Relaxed structures: LaZrPd2Sb2

Films of LaZrPd2Sb2 were cut with (10-10) or (11-20) faces. Each has the bulk's composition, and bare surfaces. Indices refer to the conventional cell of the ordered crystal (P-3m1). The in-plane lattice was held at the bulk's, and all atoms relaxed.

LaZrPd2Sb2 (P-3m1), relaxed in r2SCAN+SOC:
{"group": "P-3m1", "cell": {"a": 4.584, "c": 7.47}, "sites": [["La", "1a", 0, 0, 0], ["Pd", "2d", "1/3", "2/3", 0.3409], ["Sb", "2d", "1/3", "2/3", 0.7378], ["Zr", "1b", 0, 0, 0.5]]}

The (10-10) surface of LaZrPd2Sb2 (P-3m1), 7.9 Å film, relaxed in r2SCAN:
12
Lattice="4.586 0 0 0 7.4673 0 0 0 19.5792" pbc="T T F"
Sb 0 5.358 6.527
Pd 0 2.612 6.644
Zr 2.293 3.783 7.716
La 2.293 7.409 7.754
Sb 0 1.864 9.139
Pd 0 4.773 9.291
Pd 2.293 2.694 10.288
Sb 2.293 5.604 10.441
La 0 0.058 11.825
Zr 0 3.685 11.863
Pd 2.293 4.855 12.935
Sb 2.293 2.11 13.053

The (10-10) surface of LaZrPd2Sb2 (P-3m1), 7.9 Å film, relaxed in PBEsol:
12
Lattice="4.5576 0 0 0 7.2876 0 0 0 19.5792" pbc="T T F"
Sb 0 5.225 6.548
Pd 0 2.494 6.649
Zr 2.279 3.664 7.704
La 2.279 7.23 7.766
Sb 0 1.818 9.157
Pd 0 4.664 9.276
Pd 2.279 2.624 10.303
Sb 2.279 5.47 10.422
La 0 0.058 11.813
Zr 0 3.623 11.875
Pd 2.279 4.794 12.93
Sb 2.279 2.062 13.032

The (10-10) surface of LaZrPd2Sb2 (P-3m1), 7.9 Å film, relaxed in r2SCAN+SOC:
12
Lattice="4.5844 0 0 0 7.4704 0 0 0 19.5792" pbc="T T F"
Sb 0 5.359 6.528
Pd 0 2.611 6.644
Zr 2.292 3.781 7.714
La 2.292 7.412 7.753
Sb 0 1.862 9.139
Pd 0 4.77 9.294
Pd 2.292 2.7 10.286
Sb 2.292 5.608 10.441
La 0 0.059 11.826
Zr 0 3.69 11.865
Pd 2.292 4.859 12.935
Sb 2.292 2.112 13.051

The (11-20) surface of LaZrPd2Sb2 (P-3m1), 9.1 Å film, relaxed in r2SCAN:
24
Lattice="7.4673 0 0 0 7.9431 0 0 0 19.8373" pbc="T T F"
Sb 2.113 1.574 6.23
Sb 5.354 6.37 6.23
La 0 3.972 6.457
Pd 4.747 1.052 6.84
Pd 2.721 6.892 6.84
Zr 3.734 3.972 7.033
La 0 0 8.361
Sb 5.702 2.693 8.74
Sb 1.765 5.251 8.74
Pd 2.054 2.53 8.822
Pd 5.414 5.413 8.822
Zr 3.734 0 9.086
Zr 3.734 3.972 10.751
Pd 5.414 1.442 11.016
Pd 2.054 6.501 11.016
Sb 1.765 1.279 11.098
Sb 5.702 6.664 11.098
La 0 3.972 11.476
Zr 3.734 0 12.805
Pd 2.721 2.92 12.998
Pd 4.747 5.023 12.998
La 0 0 13.381
Sb 5.354 2.398 13.607
Sb 2.113 5.545 13.607

The (11-20) surface of LaZrPd2Sb2 (P-3m1), 9.1 Å film, relaxed in PBEsol:
24
Lattice="7.2876 0 0 0 7.894 0 0 0 19.8373" pbc="T T F"
Sb 2.047 1.525 6.274
Sb 5.241 6.369 6.274
La 0 3.947 6.474
Pd 4.648 1.082 6.838
Pd 2.639 6.812 6.838
Zr 3.644 3.947 7.017
La 0 0 8.408
Pd 1.962 2.544 8.812
Sb 5.58 2.671 8.768
Sb 1.707 5.223 8.768
Pd 5.326 5.35 8.812
Zr 3.644 0 9.075
Zr 3.644 3.947 10.762
Pd 5.326 1.403 11.025
Pd 1.962 6.491 11.025
Sb 1.707 1.276 11.069
Sb 5.58 6.618 11.069
La 0 3.947 11.43
Zr 3.644 0 12.821
Pd 2.639 2.865 12.999
Pd 4.648 5.029 12.999
La 0 0 13.363
Sb 5.241 2.422 13.563
Sb 2.047 5.472 13.563

The (11-20) surface of LaZrPd2Sb2 (P-3m1), 9.1 Å film, relaxed in r2SCAN+SOC:
24
Lattice="7.4704 0 0 0 7.9404 0 0 0 19.8373" pbc="T T F"
Sb 2.114 1.572 6.228
Sb 5.356 6.368 6.228
La 0 3.97 6.458
Pd 4.747 1.052 6.84
Pd 2.724 6.888 6.84
Zr 3.735 3.97 7.034
La 0 0 8.363
Sb 5.706 2.691 8.741
Sb 1.765 5.25 8.741
Pd 2.055 2.529 8.82
Pd 5.415 5.411 8.82
Zr 3.735 0 9.088
Zr 3.735 3.97 10.749
Pd 5.415 1.441 11.018
Pd 2.055 6.5 11.018
Sb 1.765 1.28 11.096
Sb 5.706 6.661 11.096
La 0 3.97 11.475
Zr 3.735 0 12.804
Pd 2.724 2.918 12.997
Pd 4.747 5.022 12.997
La 0 0 13.379
Sb 5.356 2.398 13.609
Sb 2.114 5.543 13.609
